Crystal record: TaPtZn2 (P4mm)

TaPtZn2 was derived from TaCuZn2 (P4mm) by replacing Cu by Pt.

r2SCAN: meta-GGA DFT (our DFT code), gave the structure
HSE06: hybrid DFT (our DFT code), relaxed for itself

Computing times, on virtual CPUs of a shared AMD EPYC server
Method | k-points | One run
r2SCAN (our DFT code) | 12×12×5 | 37 s on 1 CPU
r2SCAN+SOC (our DFT code) | 12×12×5 | 76 s on 1 CPU
HSE12 (our DFT code) | 10×10×4 | 65 s on 2 CPUs
HSE06 (our DFT code) | 10×10×4 | 68 s on 2 CPUs
One run is the wall time to compute the 4-atom cell from scratch, at fixed geometry with those k-points, plus any analysis of its bands, orbitals and charges, which differs between methods.

The plasma energy is the unscreened one, from the bands' slopes on the Fermi surface, which was sampled on a fine grid of its own, and not on the k-mesh. It is not the plasmon's energy, which is shifted by transitions between bands. Among metals that have been measured, Drude fits to optical data mostly come within 10% of such values for simple and noble metals. They are up to about 40% lower for transition metals and their compounds, and lower still for strongly correlated ones. The mean over directions is a root mean square. Spin-orbit coupling can matter with Pt and Ta: in tests on metals with 5d elements, it lowered the plasma energy by 5% typically and 17% at most. The resistivity is only the part that phonons cause in a perfect, ordered crystal, by the Boltzmann equation with harmonic phonons and no thermal expansion. In tests, half of 74 compounds measured 1.1 to 2 times r2SCAN's value, or 1.2 to 2.1 times PBEsol's, in part from their defects. A quarter measured more, carbides often several times as much, and a few about a third less than was computed. Spin-orbit coupling is left out, and can matter with Pt or Ta: in tests with Ta, W, Re, Ir and Pt, leaving it out put the resistivity 4 to 36% low. The mean over directions is the inverse of the mean conductivity, and is near a polycrystal's value. HSE06 tends to make a metal's bands too wide and its moments too large, so a GGA is often nearer to measurement.

Formation energy (eV/atom): r2SCAN gives −0.357, HSE06 gives −0.398
Volume per atom (Å³): r2SCAN gives 14.95, HSE06 gives 15.22
Resistivity from phonons at 300 K (mean over directions), in μΩ cm: r2SCAN gives 18.3
Drude plasma energy (mean over directions), in eV: r2SCAN gives 4.62

It has no band gap in r2SCAN, and the states at the Fermi level are mainly Ta d. It has none in HSE12 or HSE06 either. VdW-DF2 in the program VASP disagrees on the volume per atom, giving 16.97 Å³.

At 0 K, r2SCAN finds no imaginary vibration in a supercell of 200 atoms.

The crystal is tetragonal (P4mm). Its primitive cell in POSCAR format:
TaPtZn2
1.0
2.8569 0 0
0 2.8569 0
0 0 7.3286
Pt Zn Ta
1 2 1
Direct
0.5 0.5 0.2552
0 0 0.4957
0.5 0.5 0.7269
0 0 0.9868